Relaxed structures: Cr

The outermost plane of Cr on both faces of a (001) film of Cr was replaced by Mn, Fe or Ni. The film has 7 atoms in its cell. They relaxed, at the in-plane lattice that an earlier step gave it.

A (001) film of Cr, about 10 Å thick, relaxed in PBEsol (VASP) (doubtful):
7
Lattice="2.8143 0 0 0 2.8143 0 0 0 21.4508" pbc="T T F"
Cr 1.407 1.407 6.64
Cr 0 0 7.885
Cr 1.407 1.407 9.333
Cr 0 0 10.725
Cr 1.407 1.407 12.118
Cr 0 0 13.566
Cr 1.407 1.407 14.811

A (001) film of Cr, about 10 Å thick, relaxed in PBE (SIESTA) (doubtful):
7
Lattice="2.8143 0 0 0 2.8143 0 0 0 21.4508" pbc="T T F"
Cr 1.407 1.407 6.53
Cr 0 0 7.823
Cr 1.407 1.407 9.301
Cr 0 0 10.725
Cr 1.407 1.407 12.15
Cr 0 0 13.628
Cr 1.407 1.407 14.921

A (001) film of Cr, about 10 Å thick, with Mn for the outermost Cr, spin-polarized, relaxed in PBEsol (VASP) (doubtful):
7
Lattice="2.8143 0 0 0 2.8143 0 0 0 21.1751" pbc="T T F"
Mn 1.407 1.407 6.34
Cr 0 0 7.748
Cr 1.407 1.407 9.18
Cr 0 0 10.588
Cr 1.407 1.407 11.995
Cr 0 0 13.427
Mn 1.407 1.407 14.836

A (001) film of Cr, about 10 Å thick, with Mn for the outermost Cr, spin-polarized, relaxed in PBE (SIESTA) (doubtful):
7
Lattice="2.8143 0 0 0 2.8143 0 0 0 21.1751" pbc="T T F"
Mn 1.407 1.407 6.152
Cr 0 0 7.647
Cr 1.407 1.407 9.134
Cr 0 0 10.588
Cr 1.407 1.407 12.041
Cr 0 0 13.529
Mn 1.407 1.407 15.024

A (001) film of Cr, about 10 Å thick, with Fe for the outermost Cr, spin-polarized, relaxed in PBEsol (VASP) (doubtful):
7
Lattice="2.8143 0 0 0 2.8143 0 0 0 21.1751" pbc="T T F"
Fe 1.407 1.407 6.487
Cr 0 0 7.754
Cr 1.407 1.407 9.183
Cr 0 0 10.588
Cr 1.407 1.407 11.992
Cr 0 0 13.422
Fe 1.407 1.407 14.688

A (001) film of Cr, about 10 Å thick, with Fe for the outermost Cr, spin-polarized, relaxed in PBE (SIESTA) (doubtful):
7
Lattice="2.8143 0 0 0 2.8143 0 0 0 21.1751" pbc="T T F"
Fe 1.407 1.407 6.25
Cr 0 0 7.663
Cr 1.407 1.407 9.137
Cr 0 0 10.588
Cr 1.407 1.407 12.038
Cr 0 0 13.512
Fe 1.407 1.407 14.925

A (001) film of Cr, about 10 Å thick, with Ni for the outermost Cr, spin-polarized, relaxed in PBEsol (VASP):
7
Lattice="2.8143 0 0 0 2.8143 0 0 0 21.1751" pbc="T T F"
Ni 1.407 1.407 6.486
Cr 0 0 7.826
Cr 1.407 1.407 9.176
Cr 0 0 10.588
Cr 1.407 1.407 11.999
Cr 0 0 13.349
Ni 1.407 1.407 14.689

A (001) film of Cr, about 10 Å thick, with Ni for the outermost Cr, spin-polarized, relaxed in PBE (SIESTA) (doubtful):
7
Lattice="2.8143 0 0 0 2.8143 0 0 0 21.1751" pbc="T T F"
Ni 1.407 1.407 6.311
Cr 0 0 7.728
Cr 1.407 1.407 9.14
Cr 0 0 10.588
Cr 1.407 1.407 12.035
Cr 0 0 13.447
Ni 1.407 1.407 14.864
